Hexagonal Zr6RuSi2 from first principles

Zr6RuSi2 was modelled from Zr6RuGa2 (P-62m) by replacing Ga by Si.

r2SCAN: meta-GGA DFT (our DFT code), gave the structure
HSE06: hybrid DFT (our DFT code), relaxed for itself
PBEsol: plane-wave DFT (our DFT code), relaxed for itself
SevenNet-l3i5: machine-learned potential, relaxed for itself

Computing times, on virtual CPUs of a shared AMD EPYC server
Method | k-points | One run
r2SCAN (our DFT code) | 5×5×10 | 53 s on 1 CPU
PBEsol (our DFT code) | 5×5×10 | 31 s on 1 CPU
SCAN (VASP) | 5×5×10 | not given
OFR2 (VASP) | 5×5×10 | not given
HSE06 (our DFT code) | 5×5×10 | 74 s on 6 CPUs
SevenNet-l3i5 | n/a | under 1 s on 1 CPU
PBEsol+DMFT (w2dynamics) | 10×6×6 | not given
One run is the wall time to compute the 9-atom cell from scratch, at fixed geometry with those k-points, plus any analysis of its bands, orbitals and charges, which differs between methods. DMFT's k-points and times are for primitive cells, which can have fewer atoms, and one run covers its bands and all the iterations of its loop.

HSE06 tends to make a metal's bands too wide and its moments too large, so a GGA is often nearer to measurement. The density of states is a broadened average over interpolated bands, and can be 20% or more from the value at the Fermi level itself.

data_Zr6RuSi2
_symmetry_space_group_name_H-M 'P-62m'
_symmetry_Int_Tables_number 189
_cell_length_a 7.579
_cell_length_b 7.579
_cell_length_c 3.564
_cell_angle_alpha 90
_cell_angle_beta 90
_cell_angle_gamma 120
loop_
_atom_site_label
_atom_site_fract_x
_atom_site_fract_y
_atom_site_fract_z
Si1 0.3333 0.6667 0.5
Zr1 0 0.4137 0
Zr2 0 0.742 0.5
Ru1 0 0 0

At 0 K, PBEsol finds no imaginary vibration at the zone centre.

Property | Method and value
Formation energy (eV/atom) | r2SCAN gives −0.609, HSE06 gives −0.630, PBEsol gives −0.614, SevenNet-l3i5 gives −0.602
Volume per atom (Å³) | r2SCAN gives 19.70, HSE06 gives 19.52, PBEsol gives 19.10, SevenNet-l3i5 gives 20.03
Bulk modulus (GPa) | r2SCAN gives 127, HSE06 gives 131, PBEsol gives 133, SevenNet-l3i5 gives 119
Density of states at E_F (states/eV per atom) | r2SCAN gives 1.06, HSE06 gives 0.85, PBEsol gives 1.05
Shear modulus (GPa) | r2SCAN gives 45, HSE06 gives 58, PBEsol gives 51, SevenNet-l3i5 gives 40
Debye temperature from elasticity (K) | r2SCAN gives 324, HSE06 gives 364, PBEsol gives 341, SevenNet-l3i5 gives 306
Highest phonon at Γ (cm⁻¹) | HSE06 gives 314, PBEsol gives 313, SevenNet-l3i5 gives 307

It has no band gap in r2SCAN, and the states at the Fermi level are mainly Zr d. It has none in HSE06 either. Dynamical mean-field theory (PBEsol+DMFT in w2dynamics; U = 4.7 eV and J = 0.62 eV on Ru d) describes the paramagnet at 600 K. Such results depend on U and J. The paramagnet is a Fermi liquid. It has a mass enhancement of 1.0 and no large unscreened d moment.